Sn6Ge3Pb2Si (C2)

Sn6Ge3Pb2Si was modelled from Sn2GeSi (P-4m2; itself made from Si by substitution) by replacing 66.7% of the Si by Pb in an ordered pattern.

We optimised the atoms and lattice with plane-wave PBE, keeping the symmetry. For comparison we relaxed it with the machine-learned potential PET-OMat-S.

Computing times, on virtual CPUs of a shared Intel Xeon (Granite Rapids) server
Method | k-points | One run
PBE | 5×5×4 | 3.1 min on 2 CPUs
PET-OMat-S | n/a | under 1 s on 1 CPU
One run is the wall time to compute the 12-atom cell from scratch, at fixed geometry with those k-points, plus any analysis of its bands, orbitals and charges, which differs between methods.

The density of states is a broadened average over interpolated bands, and can be 20% or more from the value at the Fermi level itself.

data_Sn6Ge3Pb2Si
_symmetry_space_group_name_H-M 'C2'
_symmetry_Int_Tables_number 5
_cell_length_a 14.331
_cell_length_b 6.403
_cell_length_c 9.061
_cell_angle_alpha 90
_cell_angle_beta 108.58
_cell_angle_gamma 90
loop_
_atom_site_label
_atom_site_fract_x
_atom_site_fract_y
_atom_site_fract_z
Pb1 0.3331 0.4988 0.1722
Si1 0 0.5022 0.5
Ge1 0.334 0.5 0.6575
Ge2 0 0.5002 0
Sn1 0.1568 0.2411 0.0929
Sn2 0.0074 0.7342 0.26
Sn3 0.1626 0.2747 0.5707

Formation energy (eV/atom): PBE gives 0.124, PET-OMat-S gives 0.130
Volume per atom (Å³): PBE gives 32.83, PET-OMat-S gives 32.80
Bulk modulus (GPa): PET-OMat-S gives 39
Density of states within 0.4 eV of E_F (states/eV per atom): PBE gives 0.15

It has no band gap in PBE.

At 0 K, PET-OMat-S finds no imaginary vibration in a supercell of 48 atoms. In PBE it is unstable against its elements.